Trigonal Mn2HfSnO6 from first principles

This crystal was derived from MnZrO3 (R3c) by replacing 50% of the Zr by Sn in an ordered pattern, then replacing Zr by Hf.

The geometry is from PBE (VASP, 520 eV cutoff) under symmetry constraints. Single-point runs followed with the hybrid HSE06 (VASP) and PBE+U (GPAW; U = 3.9 eV on Mn 3d).

Computing times, on virtual CPUs of a shared server
Method | k-points | One run
PBE (VASP) | 6×6×6 | not given
PBE+U (GPAW) | 6×6×6 | 5.2 min on 4 CPUs
r2SCAN (VASP) | 6×6×6 | not given
HSE06 (VASP) | 3×3×3 | not given
One run is the wall time to compute the 10-atom cell from scratch, at fixed geometry with those k-points, plus any analysis of its bands, orbitals and charges, which differs between methods.

The formation energy's elemental references include antiferromagnetic fcc Mn. Bulk Mn2HfSnO6 was computed with one antiparallel order, which can lower its symmetry. At its relaxed geometry under PBE, the parallel order ends about 65 meV per magnetic atom higher, and no other order was tried.

The crystal is trigonal (R3). Its primitive cell in extended XYZ format, in Å:
10
Lattice="2.7009 1.5594 4.7948 -2.7009 1.5594 4.7948 0 -3.1187 4.7948" pbc="T T T"
O 1.065 -1.673 8.078
O -1.981 -0.086 8.078
O -0.909 -1.352 5.687
O 0.916 1.759 8.078
O 1.626 -0.111 5.687
O -0.717 1.463 5.687
Mn 0 0 7.386
Mn 0 0 0.241
Sn 0 0 11.502
Hf 0 0 4.288

Hf has 6 O at 2.06 to 2.15 Å; Mn has 6 O at 2.09 to 2.40 Å; Sn has 6 O at 2.07 to 2.14 Å.

Property | Method and value
Band gap (eV) | PBE gives 1.11, HSE06 gives 3.32, PBE+U gives 2.18
Formation energy (eV/atom) | PBE gives −2.086
Volume per atom (Å³) | PBE gives 12.12
Harmonic-mean electron mass (m_e) | PBE gives 0.338

In PBE the gap is nearly direct; the valence edge is mainly Mn d.

At 0 K, the machine-learned potential MACE-MPA-0 finds no imaginary vibration in a supercell of 80 atoms.